Relaxed structures: TiCoSi

Films of TiCoSi with (001) faces were cut to different thicknesses. Each has the bulk's composition, and bare surfaces. Indices refer to the conventional cell of the ordered crystal (Pnma). The in-plane lattice was held at the bulk's, and all atoms relaxed.

TiCoSi (Pnma), relaxed in PBE (VASP):
{"group": "Pnma", "cell": {"a": 6.118, "b": 3.708, "c": 6.89}, "sites": [["Co", "4c", 0.1456, 0.25, 0.4342], ["Si", "4c", 0.2269, 0.75, 0.6135], ["Ti", "4c", 0.0152, 0.25, 0.8086]]}

The (001) surface of TiCoSi (Pnma), 3.4 Å film, relaxed in PBE (VASP):
6
Lattice="6.1178 0 0 0 3.7077 0 0 0 15.6395" pbc="T T F"
Si 4.853 0.927 6.805
Ti 2.857 2.781 6.81
Co 0.965 0.927 7.636
Co 5.153 2.781 8.003
Ti 3.261 0.927 8.83
Si 1.264 2.781 8.835

The (001) surface of TiCoSi (Pnma), 6.9 Å film, relaxed in PBE (VASP):
12
Lattice="6.1178 0 0 0 3.7077 0 0 0 19.084" pbc="T T F"
Ti 2.92 2.781 6.744
Si 4.83 0.927 6.972
Co 0.996 0.927 7.487
Co 5.177 2.781 8.204
Si 1.308 2.781 8.719
Ti 3.121 0.927 8.997
Ti 0.062 0.927 10.088
Si 4.367 2.781 10.365
Co 2.119 2.781 10.88
Co 4.055 0.927 11.597
Si 1.771 0.927 12.112
Ti 5.979 2.781 12.34

The (001) surface of TiCoSi (Pnma), 10.3 Å film, relaxed in PBE (VASP):
18
Lattice="6.1178 0 0 0 3.7077 0 0 0 22.5286" pbc="T T F"
Ti 2.97 2.781 6.769
Si 4.825 0.927 7.004
Co 0.988 0.927 7.492
Co 5.183 2.781 8.212
Si 1.326 2.781 8.705
Ti 3.124 0.927 9.056
Ti 0.079 0.927 10.038
Si 4.416 2.781 10.428
Co 2.152 2.781 10.857
Co 3.966 0.927 11.671
Si 1.702 0.927 12.1
Ti 6.039 2.781 12.491
Ti 2.993 2.781 13.472
Si 4.792 0.927 13.824
Co 0.934 0.927 14.316
Co 5.13 2.781 15.036
Si 1.293 2.781 15.525
Ti 3.148 0.927 15.759

The (001) surface of TiCoSi (Pnma), 13.8 Å film, relaxed in PBE (VASP):
24
Lattice="6.1178 0 0 0 3.7077 0 0 0 25.9731" pbc="T T F"
Ti 2.989 2.781 6.773
Si 4.827 0.927 7.012
Co 0.987 0.927 7.489
Co 5.176 2.781 8.229
Si 1.326 2.781 8.696
Ti 3.122 0.927 9.059
Ti 0.066 0.927 10.01
Si 4.413 2.781 10.449
Co 2.153 2.781 10.846
Co 3.954 0.927 11.69
Si 1.676 0.927 12.077
Ti 6.017 2.781 12.552
Ti 2.958 2.781 13.421
Si 4.735 0.927 13.896
Co 0.895 0.927 14.283
Co 5.212 2.781 15.127
Si 1.355 2.781 15.524
Ti 3.125 0.927 15.963
Ti 0.063 0.927 16.914
Si 4.385 2.781 17.277
Co 2.117 2.781 17.745
Co 4.046 0.927 18.484
Si 1.768 0.927 18.961
Ti 6.048 2.781 19.2
